Relaxed structures: Nb2C

In Nb2C, every Nb atom was replaced by Zr, Mo or W. Each began in the structure of Nb2C, and the atoms and the lattice relaxed within its symmetry.

Nb2C (Pnma), relaxed in GAM (VASP):
{"group": "Pnma", "cell": {"a": 10.891, "b": 3.064, "c": 4.974}, "sites": [["C", "4c", 0.1239, 0.75, 0.9922], ["Nb", "4c", 0.0449, 0.25, 0.2453], ["Nb", "4c", 0.2045, 0.25, 0.7386]]}

Zr2C (Pnma), relaxed in r2SCAN (VASP):
{"group": "Pnma", "cell": {"a": 11.038, "b": 3.398, "c": 5.551}, "sites": [["C", "4c", 0.1275, 0.75, 0.0547], ["Zr", "4c", 0.0188, 0.25, 0.2379], ["Zr", "4c", 0.2298, 0.25, 0.8578]]}

Zr2C (Pnma), relaxed in PBEsol (VASP):
{"group": "Pnma", "cell": {"a": 10.763, "b": 3.321, "c": 5.6}, "sites": [["C", "4c", 0.1257, 0.75, 0.0813], ["Zr", "4c", 0.0055, 0.25, 0.2373], ["Zr", "4c", 0.2437, 0.25, 0.9096]]}

Zr2C (Pnma), relaxed in GAM (VASP):
{"group": "Pnma", "cell": {"a": 10.851, "b": 3.356, "c": 5.623}, "sites": [["C", "4c", 0.1249, 0.75, 0.0828], ["Zr", "4c", 0.0053, 0.25, 0.2381], ["Zr", "4c", 0.2426, 0.25, 0.9081]]}

Mo2C (Pnma), relaxed in r2SCAN (VASP):
{"group": "Pnma", "cell": {"a": 10.496, "b": 3.047, "c": 4.668}, "sites": [["C", "4c", 0.1241, 0.75, 0.9944], ["Mo", "4c", 0.0457, 0.25, 0.2531], ["Mo", "4c", 0.2049, 0.25, 0.7387]]}

Mo2C (Pnma), relaxed in GAM (VASP):
{"group": "Pnma", "cell": {"a": 10.395, "b": 3.005, "c": 4.682}, "sites": [["C", "4c", 0.1239, 0.75, 0.9963], ["Mo", "4c", 0.0444, 0.25, 0.2499], ["Mo", "4c", 0.2062, 0.25, 0.7447]]}

W2C (Pnma), relaxed in r2SCAN (VASP):
{"group": "Pnma", "cell": {"a": 10.517, "b": 3.049, "c": 4.667}, "sites": [["C", "4c", 0.1225, 0.75, 0.9953], ["W", "4c", 0.0451, 0.25, 0.2582], ["W", "4c", 0.2065, 0.25, 0.7405]]}

W2C (Pnma), relaxed in PBEsol (VASP):
{"group": "Pnma", "cell": {"a": 10.454, "b": 3.033, "c": 4.66}, "sites": [["C", "4c", 0.1231, 0.75, 0.9958], ["W", "4c", 0.0448, 0.25, 0.2577], ["W", "4c", 0.2062, 0.25, 0.7406]]}

W2C (Pnma), relaxed in GAM (VASP):
{"group": "Pnma", "cell": {"a": 10.375, "b": 3.002, "c": 4.688}, "sites": [["C", "4c", 0.1226, 0.75, 0.9963], ["W", "4c", 0.0443, 0.25, 0.255], ["W", "4c", 0.2073, 0.25, 0.7446]]}

Mo2C (Pnma), held on the lattice of Nb2C, relaxed in r2SCAN (VASP):
{"group": "Pnma", "cell": {"a": 10.97, "b": 3.092, "c": 4.975}, "sites": [["C", "4c", 0.1257, 0.75, 0.9939], ["Mo", "4c", 0.0466, 0.25, 0.2359], ["Mo", "4c", 0.206, 0.25, 0.7459]]}

Mo2C (Pnma), held on the lattice of Nb2C, relaxed in PBEsol (VASP):
{"group": "Pnma", "cell": {"a": 10.864, "b": 3.071, "c": 4.946}, "sites": [["C", "4c", 0.1263, 0.75, 0.9949], ["Mo", "4c", 0.0455, 0.25, 0.2362], ["Mo", "4c", 0.2061, 0.25, 0.7463]]}

Mo2C (Pnma), held on the lattice of Nb2C, relaxed in GAM (VASP):
{"group": "Pnma", "cell": {"a": 10.887, "b": 3.065, "c": 4.974}, "sites": [["C", "4c", 0.1256, 0.75, 0.996], ["Mo", "4c", 0.0452, 0.25, 0.2346], ["Mo", "4c", 0.2061, 0.25, 0.7505]]}
